Relaxed structures: Sn

The crystal structure of Sn was changed from diamond to C2/m, hcp or R-3m. The composition was held, and the atoms and the lattice relaxed within each structure's symmetry.

Sn (Fd-3m), relaxed in PBE+D3(BJ) (VASP):
{"group": "Fd-3m", "origin": 2, "cell": {"a": 6.573}, "sites": [["Sn", "8b", 0.125, 0.125, 0.625]]}

Sn (P63/mmc), relaxed in PBE+D3(BJ) (VASP):
{"group": "P6_3/mmc", "cell": {"a": 3.382, "c": 5.356}, "sites": [["Sn", "2c", "1/3", "2/3", 0.25]]}
